Relaxed structures: Cu3NbTe4

In Cu3NbTe4, one Nb atom in 4 was replaced by Ge or Zr. All runs used one cell of 32 atoms, in which the atoms and the lattice relaxed.

Ge substituting for Nb in Cu3NbTe4 (P-43m), 1 in 4, relaxed in r2SCAN:
{"group": "I-43m", "cell": {"a": 11.93}, "sites": [["Cu", "12d", 0, 0.25, 0.5], ["Cu", "12e", 0, 0, 0.2572], ["Ge", "2a", 0, 0, 0], ["Nb", "6b", 0, 0, 0.5], ["Te", "8c", 0.127, 0.127, 0.127], ["Te", "24g", 0.1275, 0.3706, 0.3706]]}

Ge substituting for Nb in Cu3NbTe4 (P-43m), 1 in 4, relaxed in PBEsol:
{"group": "I-43m", "cell": {"a": 11.659}, "sites": [["Cu", "12d", 0, 0.25, 0.5], ["Cu", "12e", 0, 0, 0.2516], ["Ge", "2a", 0, 0, 0], ["Nb", "6b", 0, 0, 0.5], ["Te", "8c", 0.133, 0.133, 0.133], ["Te", "24g", 0.1313, 0.3683, 0.3683]]}

Ge substituting for Nb in Cu3NbTe4 (P-43m), 1 in 4, relaxed in r2SCAN+SOC:
{"group": "I-43m", "cell": {"a": 11.925}, "sites": [["Cu", "12d", 0, 0.25, 0.5], ["Cu", "12e", 0, 0, 0.2569], ["Ge", "2a", 0, 0, 0], ["Nb", "6b", 0, 0, 0.5], ["Te", "8c", 0.1274, 0.1274, 0.1274], ["Te", "24g", 0.1277, 0.3705, 0.3705]]}

Zr substituting for Nb in Cu3NbTe4 (P-43m), 1 in 4, relaxed in r2SCAN:
{"group": "I-43m", "cell": {"a": 11.947}, "sites": [["Cu", "12d", 0, 0.25, 0.5], ["Cu", "12e", 0, 0, 0.2504], ["Nb", "6b", 0, 0, 0.5], ["Te", "8c", 0.1325, 0.1325, 0.1325], ["Te", "24g", 0.128, 0.128, 0.628], ["Zr", "2a", 0, 0, 0]]}

Zr substituting for Nb in Cu3NbTe4 (P-43m), 1 in 4, relaxed in PBEsol:
{"group": "I-43m", "cell": {"a": 11.728}, "sites": [["Cu", "12d", 0, 0.25, 0.5], ["Cu", "12e", 0, 0, 0.2501], ["Nb", "6b", 0, 0, 0.5], ["Te", "8c", 0.1348, 0.1348, 0.1348], ["Te", "24g", 0.1303, 0.1303, 0.6304], ["Zr", "2a", 0, 0, 0]]}

Zr substituting for Nb in Cu3NbTe4 (P-43m), 1 in 4, relaxed in r2SCAN+SOC:
{"group": "I-43m", "cell": {"a": 11.944}, "sites": [["Cu", "12d", 0, 0.25, 0.5], ["Cu", "12e", 0, 0, 0.2504], ["Nb", "6b", 0, 0, 0.5], ["Te", "8c", 0.1326, 0.1326, 0.1326], ["Te", "24g", 0.1281, 0.1281, 0.6282], ["Zr", "2a", 0, 0, 0]]}
